Relaxed structures: Au2GaSb

Films of Au2GaSb with (110) faces were cut to different thicknesses. Each has the bulk's composition, and bare surfaces. Indices refer to the conventional cell of the ordered crystal (I-42d). The in-plane lattice was held at the bulk's, and all atoms relaxed.

The (110) surface of Au2GaSb (I-42d), 6.4 Å film, relaxed in PBEsol:
16
Lattice="6.3734 0 0 -3.1867 8.3773 0 0 0 18.014" pbc="T T F"
Sb 3.053 8.213 6.032
Au 1.46 1.833 6.779
Ga 3.299 0.198 7.142
Au 5.079 1.971 7.288
Sb 1.57 4.284 7.861
Au 3.294 6.425 7.953
Au -0.131 6.336 8.296
Ga 4.684 4.249 8.4
Ga 6.277 0.061 9.614
Au 1.462 2.148 9.718
Au 4.887 2.237 10.061
Sb 3.163 0.095 10.153
Au 3.486 6.159 10.726
Ga 1.705 4.387 10.872
Au -0.134 6.021 11.235
Sb 4.646 4.024 11.982

The (110) surface of Au2GaSb (I-42d), 8.0 Å film, relaxed in PBEsol:
20
Lattice="6.3734 0 0 -3.1867 8.3773 0 0 0 19.6073" pbc="T T F"
Sb 3.267 8.059 6.231
Au 1.849 1.671 6.675
Ga 3.786 0.135 6.825
Sb 1.964 4.316 7.553
Au 5.6 1.892 7.658
Au 0.21 6.256 8.19
Au 3.527 6.452 8.405
Ga -1.429 4.293 8.518
Au 1.711 2.378 9.424
Sb 3.187 0.056 9.804
Ga 0 0.244 9.804
Au 4.663 2.378 10.183
Ga 1.429 4.293 11.089
Au 2.846 6.452 11.202
Au -0.21 6.256 11.417
Au 0.774 1.892 11.949
Sb 4.409 4.316 12.054
Ga 2.587 0.135 12.783
Au 4.524 1.671 12.933
Sb 3.106 8.059 13.376

The (110) surface of Au2GaSb (I-42d), 9.6 Å film, relaxed in PBEsol:
24
Lattice="6.3734 0 0 -3.1867 8.3773 0 0 0 21.2007" pbc="T T F"
Sb 2.753 8.017 6.152
Au 1.244 1.631 6.864
Ga 3.216 0.109 7.049
Au 4.862 2.069 6.991
Sb 1.642 4.054 7.987
Ga -1.565 4.312 8.126
Au 3.192 6.336 8.234
Au 0.069 6.276 8.356
Ga 0.235 0.152 9.511
Au 5.065 2.152 9.829
Sb 3.23 0.227 9.998
Au 1.552 2.362 10.09
Au 3.145 6.551 11.111
Sb -1.55 4.416 11.203
Au 0.285 6.341 11.372
Ga 1.828 4.341 11.69
Au 4.849 2.088 12.844
Au 1.598 2.147 12.967
Ga 3.216 0.123 13.074
Sb 3.235 8.242 13.214
Ga -1.564 4.298 14.152
Au 0.081 6.257 14.21
Au 2.837 5.82 14.337
Sb 1.159 3.829 15.049

The (110) surface of Au2GaSb (I-42d), 11.2 Å film, relaxed in PBEsol:
28
Lattice="6.3734 0 0 -3.1867 8.3773 0 0 0 22.794" pbc="T T F"
Sb -2.86 8.084 6.036
Au 2.065 1.626 6.841
Ga 3.986 0.066 6.953
Au -0.646 1.918 7.403
Sb 2.185 4.099 7.96
Au 3.867 6.31 8.002
Au 0.593 6.268 8.278
Ga -1.014 4.255 8.369
Ga 0.371 0.225 9.329
Au 1.881 2.221 9.971
Au 4.963 2.238 10.033
Sb 0.298 8.292 10.088
Au 2.809 6.458 10.619
Ga 1.593 4.304 11.397
Sb -1.593 4.672 11.397
Au 0.378 6.458 12.175
Sb 2.889 8.292 12.706
Au 1.306 2.221 12.823
Au 4.597 2.238 12.761
Ga 2.815 0.225 13.465
Ga 4.201 4.255 14.425
Au 2.594 6.268 14.516
Sb 1.002 4.099 14.834
Au -0.68 6.31 14.792
Au 3.832 1.918 15.391
Ga 5.574 0.066 15.841
Au 1.121 1.626 15.953
Sb -0.327 8.084 16.758
